SrCd2C3N6 (C2/m)

This crystal was derived from CdCN2 (R-3m) by replacing 33.3% of the Cd by Sr in an ordered pattern.

Structure relaxed by r2SCAN in the program VASP. Also run on that structure: the hybrid HSE06 (Quantum ESPRESSO).

Computing times, on virtual CPUs of a shared Intel Xeon server
Method | k-points | One run
r2SCAN (VASP) | 5×5×5 | not given
TPSS (VASP) | 5×5×5 | not given
TASK (VASP) | 5×5×5 | not given
DD-RSH-CAM (VASP) | 3×3×3 | not given
HSE06 (Quantum ESPRESSO) | 3×3×3 | 14 min on 16 CPUs
HSE06+BSE (VASP) | 5×5×5 | not given
One run is the wall time to compute the 12-atom cell from scratch, at fixed geometry with those k-points, plus any analysis of its bands, orbitals and charges, which differs between methods. One run of DD-RSH-CAM (VASP) leaves out the run for its permittivity. The time of a method with +BSE in its name includes its semilocal bands and screening, but not the run whose gap it borrows.

The formation energy's elemental references include diamond-cubic C. The thermal expansion is from quasi-harmonic theory to first order, for the perfect crystal. Against 74 measured crystals, r2SCAN's mean coefficient was typically 10% off, and one time in ten 30% or more. PBEsol's was no worse, at 9% and 21%. The phonons were computed in supercells, with k-meshes of their own. The learned potential's expansion is only a rough guide: typically 10% off PBEsol's, and at times a third or more.

data_SrCd2C3N6
_symmetry_space_group_name_H-M 'C2/m'
_symmetry_Int_Tables_number 12
_cell_length_a 6.365
_cell_length_b 11.022
_cell_length_c 5.385
_cell_angle_alpha 90
_cell_angle_beta 113.73
_cell_angle_gamma 90
loop_
_atom_site_label
_atom_site_fract_x
_atom_site_fract_y
_atom_site_fract_z
C1 0 0.5 0.5
C2 0 0.1811 0.5
N1 0.4445 0 0.253
N2 0.4074 0.3201 0.2506
Sr1 0 0 0
Cd1 0 0.3341 0

Band gap (eV): r2SCAN gives 2.96, HSE06 gives 3.76
Formation energy (eV/atom): r2SCAN gives −0.386
Volume per atom (Å³): r2SCAN gives 14.41
Mean linear thermal expansion coefficient at 300 K (10⁻⁶/K): r2SCAN gives 9.36

In r2SCAN the gap is indirect; the valence edge is mainly N p. The hybrid DD-RSH-CAM in the program VASP disagrees on the band gap, giving 4.78 eV. Excitons were added by the Bethe-Salpeter equation (HSE06+BSE, in VASP), on r2SCAN bands moved rigidly to the gap of HSE06. A supercell's folded zone can make an indirect gap and its exciton count as direct. In tests, such excitons' binding energies lay 10 to 90% above those of published calculations. The ions are held still. In a polar crystal their screening weakens the real binding, at times severalfold if it is well under 1 eV. The equation's k-mesh and limited bands can put its refractive index 5% off, or 10% near the absorption edge. HSE06's gap is often 1 to 3 eV too narrow in a wide-gap crystal, and about 1 eV in a thin film, which puts the excitons too low by as much, and an index up to 15% too high. In HSE06+BSE, the lowest direct exciton's binding energy is 0.84 eV, the lowest bright exciton's energy is 3.12 eV and the mean refractive index at 589 nm is 2.07. The binding energy counts from the smallest direct gap, and that exciton is bright.

At 0 K, r2SCAN finds no imaginary vibration at the zone centre. Its r2SCAN energy of mixing from CdCN2 and SrCN2 in the R-3m structure is +5 meV/atom.